Relaxed structures: CV2

Films of CV2 with (010) faces were cut to different thicknesses. Each has the bulk's composition, and bare surfaces. The in-plane lattice was held at the bulk's, and all atoms relaxed.

CV2 (Pbcn), relaxed in PBE (Quantum ESPRESSO):
{"group": "Pbcn", "cell": {"a": 4.546, "b": 5.729, "c": 5.028}, "sites": [["C", "4c", 0, 0.3729, 0.75], ["V", "8d", 0.2459, 0.118, 0.5766]]}

The (010) surface of CV2 (Pbcn), 5.7 Å film, relaxed in PBE (Quantum ESPRESSO):
12
Lattice="5.0276 0 0 0 4.5465 0 0 0 17.3267" pbc="T T F"
C 3.771 0 6.577
V 0.314 1.107 6.642
V 2.2 3.44 6.642
C 1.257 0 7.94
V 2.865 1.239 7.873
V 4.676 3.308 7.873
C 3.771 2.273 9.387
V 0.351 1.034 9.453
V 2.162 3.512 9.453
V 2.827 1.167 10.685
C 1.257 2.273 10.75
V 4.714 3.38 10.685

The (010) surface of CV2 (Pbcn), 8.6 Å film, relaxed in PBE (Quantum ESPRESSO):
18
Lattice="5.0276 0 0 0 4.5465 0 0 0 20.1948" pbc="T T F"
C 3.771 0 6.579
V 0.324 1.105 6.646
V 2.19 3.441 6.646
V 2.86 1.222 7.871
V 4.681 3.325 7.871
C 1.257 0 7.962
V 0.383 1.117 9.425
C 3.771 2.273 9.378
V 2.131 3.43 9.425
V 2.897 1.117 10.77
C 1.257 2.273 10.817
V 4.645 3.43 10.77
C 3.771 0 12.233
V 0.346 1.222 12.324
V 2.167 3.325 12.324
V 2.837 1.105 13.549
V 4.704 3.441 13.549
C 1.257 0 13.616

The (010) surface of CV2 (Pbcn), 11.5 Å film, relaxed in PBE (Quantum ESPRESSO):
24
Lattice="5.0276 0 0 0 4.5465 0 0 0 23.0628" pbc="T T F"
C 3.771 0 6.581
V 0.337 1.088 6.638
V 2.177 3.459 6.638
V 2.862 1.222 7.868
V 4.68 3.325 7.868
C 1.257 0 7.969
V 0.381 1.116 9.425
C 3.771 2.273 9.374
V 2.133 3.431 9.425
V 2.901 1.118 10.77
C 1.257 2.273 10.827
V 4.64 3.428 10.77
C 3.771 0 12.236
V 0.387 1.155 12.293
V 2.127 3.391 12.293
V 2.895 1.158 13.637
V 4.646 3.389 13.637
C 1.257 0 13.689
C 3.771 2.273 15.094
V 0.348 1.052 15.195
V 2.166 3.495 15.195
V 2.85 1.185 16.425
V 4.691 3.361 16.425
C 1.257 2.273 16.482
